Computed properties of CdGe3C2 (P3m1)

This crystal was derived from SnGe3C2 (P3m1; itself made from Ge by substitution) by replacing Sn by Cd.

Method
VASP relaxed the cell in r2SCAN, with PBE PAW potentials (C, Ge_d, Cd), a 520 eV cutoff, Gaussian smearing of 0.1 eV. That geometry also served for the hybrid HSE06 (VASP) and RPA@r2SCAN (VASP). A copy was also relaxed with PBEsol (GPAW).

Computing times, on virtual CPUs of a shared AMD EPYC server
Method | k-points | One run
r2SCAN (VASP) | 12×12×4 | not given
r2SCAN (GPAW) | 12×12×4 | 2.2 min on 2 CPUs
PBEsol (GPAW) | 12×12×4 | 79 s on 2 CPUs
MVS (VASP) | 12×12×4 | not given
HSE06 (VASP) | 10×10×4 | not given
RPA@r2SCAN (VASP) | n/a | not given
One run is the wall time to compute the 6-atom cell from scratch, at fixed geometry with those k-points, plus any analysis of its bands, orbitals and charges, which differs between methods. HSE06 (VASP) takes its exact exchange from every second k-point along each axis. The RPA's time for a cell covers about twenty starts of its program, on the primitive cell and several k-meshes, which count as one run.

The formation energy's elemental references include diamond-cubic C. The RPA's numerical error is about 5 meV per atom in a crystal with a clear gap and 15 in one without, or at times three times that, so it doesn't resolve smaller differences. HSE06 tends to make a metal's bands too wide and its moments too large, so a GGA is often nearer to measurement. The density of states is a broadened average over interpolated bands, and can be 20% or more from the value at the Fermi level itself.

Structure
The crystal is trigonal (P3m1). Its primitive cell in extended XYZ format, in Å:
6
Lattice="3.5097 0 0 -1.7549 3.0395 0 0 0 9.5014" pbc="T T T"
C 0 0 2.214
C 0 2.026 6.634
Ge 0 0 0.287
Ge 1.755 1.013 2.937
Ge 0 2.026 8.46
Cd 1.755 1.013 5.596

Properties
Formation energy (eV/atom): r2SCAN gives 0.866, PBEsol gives 0.882, RPA@r2SCAN gives 0.881
Volume per atom (Å³): r2SCAN gives 16.89, PBEsol gives 16.52
Density of states at E_F (states/eV per atom): r2SCAN gives 0.29, HSE06 gives 0.21, PBEsol gives 0.29

It has no band gap in r2SCAN, and the states at the Fermi level are mainly C p and Ge p. It has none in HSE06 either.

Stability
At 0 K, the machine-learned potential PET-OMat-S finds no imaginary vibration in a supercell of 24 atoms. In r2SCAN it is unstable against its elements.